Relaxed structures: InTe

In InTe, every In atom was replaced by Mn or La. Each began in the structure of InTe, and the atoms and the lattice relaxed within its symmetry.

InTe (Fm-3m), relaxed in PBE (GPAW):
{"group": "Fm-3m", "cell": {"a": 6.264}, "sites": [["In", "4a", 0, 0, 0], ["Te", "4b", 0, 0, 0.5]]}

InTe (Fm-3m), relaxed in PBE+D3 (VASP):
{"group": "Fm-3m", "cell": {"a": 6.233}, "sites": [["In", "4a", 0, 0, 0], ["Te", "4b", 0, 0, 0.5]]}

MnTe (Fm-3m), spin-polarized, not the ground state, relaxed in PBE (GPAW):
{"group": "Fm-3m", "cell": {"a": 5.74}, "sites": [["Mn", "4a", 0, 0, 0], ["Te", "4b", 0, 0, 0.5]]}

MnTe (Fm-3m), spin-polarized, not the ground state, relaxed in r2SCAN (VASP):
{"group": "Fm-3m", "cell": {"a": 5.873}, "sites": [["Mn", "4a", 0, 0, 0], ["Te", "4b", 0, 0, 0.5]]}

LaTe (Fm-3m), relaxed in PBE+D3 (VASP):
{"group": "Fm-3m", "cell": {"a": 6.432}, "sites": [["La", "4a", 0, 0, 0], ["Te", "4b", 0, 0, 0.5]]}

LaTe (Fm-3m), held on the lattice of InTe, relaxed in PBE (GPAW):
{"group": "Fm-3m", "cell": {"a": 6.264}, "sites": [["La", "4a", 0, 0, 0], ["Te", "4b", 0, 0, 0.5]]}

LaTe (Fm-3m), held on the lattice of InTe, relaxed in r2SCAN (VASP):
{"group": "Fm-3m", "cell": {"a": 6.23}, "sites": [["La", "4a", 0, 0, 0], ["Te", "4b", 0, 0, 0.5]]}
